Relaxed structures: SrAgAuSiTe3Se

In SrAgAuSiTe3Se, every Sr atom was replaced by Ca or Ba. Each began in the structure of SrAgAuSiTe3Se, and the atoms and the lattice relaxed within its symmetry.

SrAgAuSiTe3Se (P1), relaxed in HSE06 (VASP):
8
Lattice="6.9667 -0.3347 -0.5209 -3.0482 6.3187 0.3351 -1.8253 -3.1259 5.8673" pbc="T T T"
Te 3.954 -0.072 0.782
Si 3.105 2.292 0.928
Te 0.562 2.307 1.035
Ag 1.823 -1.162 2.063
Se -3.073 3.628 3.319
Sr -1.311 1.161 4.084
Te 1.996 0.417 4.71
Au -4.803 3.173 6.189

SrAgAuSiTe3Se (P1), relaxed in PBEsol (VASP):
8
Lattice="6.8304 -0.2111 -0.2771 -2.8945 6.101 0.0942 -1.6593 -3.1969 5.6413" pbc="T T T"
Au 6.577 -0.159 0.039
Te 3.825 -0.17 0.636
Si 3.203 2.265 0.866
Te 0.654 2.395 1.033
Ag 1.686 -0.955 2.162
Se -2.811 3.339 3.093
Sr -1.04 0.727 3.624
Te 2.396 0.419 4.541

CaAgAuSiTe3Se (P1), relaxed in PBEsol (VASP):
8
Lattice="6.5295 -0.099 -0.9322 -2.652 6.1226 0.5748 -2.16 -3.0848 5.8387" pbc="T T T"
Si 2.986 2.412 0.685
Te 4.003 0.079 0.806
Te 0.486 2.163 1.014
Ag -0.754 4.768 2.232
Se -2.803 3.76 3.376
Te 1.22 0.516 4.274
Ca -1.974 1.343 4.688
Au 1.853 2.841 5.238

CaAgAuSiTe3Se (P1), relaxed in r2SCAN (VASP):
8
Lattice="6.7416 -0.2521 -1.0723 -2.8748 6.3163 0.689 -2.2584 -3.0535 6.0082" pbc="T T T"
Te 3.982 0.013 0.746
Si 3.001 2.363 0.665
Te 0.486 2.208 0.937
Ag -1.03 5.08 2.491
Se -2.997 3.802 3.522
Te 1.221 0.544 4.465
Ca -1.968 1.412 4.759
Au 1.69 2.923 5.398

BaAgAuSiTe3Se (P1), relaxed in PBEsol (VASP):
8
Lattice="6.941 -0.2119 -0.1567 -2.9463 6.0875 -0.0337 -1.5811 -3.2606 5.7632" pbc="T T T"
Au -0.095 0.08 0.287
Te 3.94 -0.094 0.66
Si 3.237 2.301 0.951
Te 0.691 2.382 1.217
Ag 1.844 -1.061 2.096
Se -2.827 3.39 3.027
Ba -1.105 0.505 3.724
Te 2.396 0.336 4.665

BaAgAuSiTe3Se (P1), relaxed in r2SCAN (VASP):
8
Lattice="7.1057 -0.2223 -0.1246 -3.0238 6.1851 -0.0931 -1.5857 -3.3502 5.9492" pbc="T T T"
Au 0.156 0.002 0.169
Te 4.054 -0.015 0.826
Si 3.258 2.354 1.043
Te 0.701 2.335 1.197
Ag 1.953 -1.243 2.072
Se -2.991 3.547 3.034
Ba -1.158 0.633 3.893
Te 2.376 0.219 4.87
